Hexagonal VFeBi from first principles

This crystal was modelled from VFeSb (P63/mmc) by replacing Sb by Bi.

Method
PBEsol: plane-wave DFT (our DFT code), gave the structure
PET-OMat-S: machine-learned potential, relaxed for itself
r2SCAN: meta-GGA DFT (our DFT code), relaxed for itself

Computing times, on virtual CPUs of a shared AMD EPYC server
Method | k-points | One run
PBEsol (our DFT code) | 9×9×7 | 49 s on 1 CPU
r2SCAN (our DFT code) | 9×9×7 | 40 s on 1 CPU
OFR2 (VASP) | 9×9×7 | not given
HSE06 (our DFT code) | 7×7×6 | 62 s on 8 CPUs
HSE12 (our DFT code) | 7×7×6 | 63 s on 8 CPUs
PET-OMat-S | n/a | under 1 s on 1 CPU
PBEsol+DMFT (w2dynamics) | 14×14×10 | not given
One run is the wall time to compute the 6-atom cell from scratch, at fixed geometry with those k-points, plus any analysis of its bands, orbitals and charges, which differs between methods. DMFT's k-points and times are for primitive cells, which can have fewer atoms, and one run covers its bands and all the iterations of its loop.

A machine-learned potential finds that this structure, once disturbed, distorts and gains at least 439 meV per atom. The density of states is a broadened average over interpolated bands, and can be 20% or more from the value at the Fermi level itself. Bulk VFeBi was computed with parallel spins. At its relaxed geometry under PBEsol, one antiparallel start ends within 15 meV per magnetic atom, so the true order is left open.

Properties
Property | Method and value
Formation energy (eV/atom) | PBEsol gives 0.449, PET-OMat-S gives 0.501
Spin moment per atom (μB) | PBEsol gives 0.49, r2SCAN gives 0.98
Volume per atom (Å³) | PBEsol gives 15.38, PET-OMat-S gives 16.49
Bulk modulus (GPa) | PBEsol gives 140
Density of states at E_F (states/eV per atom) | PBEsol gives 1.38, r2SCAN gives 1.45
Shear modulus (GPa) | PBEsol gives 35

It has no band gap in PBEsol, and the states at the Fermi level are mainly V d and Fe d. LDA in the program VASP disagrees on the spin moment per atom, giving 0.16 μB. Dynamical mean-field theory (PBEsol+DMFT in w2dynamics; U = 6.6 eV and J = 0.82 eV on Fe d; U = 4.9 eV and J = 0.64 eV on V d) describes the paramagnet at 600 K. Such results depend on U and J. The paramagnet is a metal whose quasiparticles are damped, so its mass enhancement is rough. It has a mass enhancement of 2.2 and unscreened d moments of up to 1.1 μB.

Stability
At 0 K, PBEsol finds no imaginary vibration at the zone centre, though the hybrid HSE12 in our DFT code finds it unstable against strain. In PBEsol it is unstable against its elements.

Structure
The crystal is hexagonal (P63/mmc). Its primitive cell in fractional coordinates:
a, b, c = 4.456, 4.456, 5.364 Å; α, β, γ = 90°, 90°, 120°
V 0 0 0
V 0 0 0.5
Fe 0.3333 0.6667 0.25
Fe 0.6667 0.3333 0.75
Bi 0.3333 0.6667 0.75
Bi 0.6667 0.3333 0.25